Crystal record: Sr2CuWSe6 (Fm-3m)

This crystal was modelled from Sr2CuWO6 (Fm-3m) by replacing O by Se.

The geometry is from PBE (Quantum ESPRESSO, 50 Ry cutoff) under symmetry constraints. Values from the machine-learned potential PET-OMAD-S and RPBE (VASP) follow a separate relaxation.

Computing times, on virtual CPUs of a shared server
Method | k-points | One run
PBE (Quantum ESPRESSO) | 6×6×6 | 2.2 min on 6 CPUs
RPBE (VASP) | 6×6×6 | not given
PET-OMAD-S | n/a | under 1 s on 1 CPU
One run is the wall time to compute the 10-atom cell from scratch, at fixed geometry with those k-points, plus any analysis of its bands, orbitals and charges, which differs between methods.

A machine-learned potential finds that this structure, once disturbed, distorts and gains at least 191 meV per atom. The density of states is a broadened average over interpolated bands, and can be 20% or more from the value at the Fermi level itself.

data_Sr2CuWSe6
_symmetry_space_group_name_H-M 'Fm-3m'
_symmetry_Int_Tables_number 225
_cell_length_a 10.026
_cell_length_b 10.026
_cell_length_c 10.026
_cell_angle_alpha 90
_cell_angle_beta 90
_cell_angle_gamma 90
loop_
_atom_site_label
_atom_site_fract_x
_atom_site_fract_y
_atom_site_fract_z
Se1 0 0 0.2492
Cu1 0 0 0
Sr1 0.25 0.25 0.25
W1 0 0 0.5

At 0 K, PET-OMAD-S finds it unstable, with imaginary vibration at the zone centre (down to 82i cm⁻¹).

Formation energy (eV/atom): PBE gives −0.653
Volume per atom (Å³): PBE gives 25.20, PET-OMAD-S gives 23.96, RPBE gives 26.16
Bulk modulus (GPa): PET-OMAD-S gives 65
Density of states at E_F (states/eV per atom): PBE gives 0.63, RPBE gives 0.66

It has no band gap in PBE, and the states at the Fermi level are mainly Se p and W d.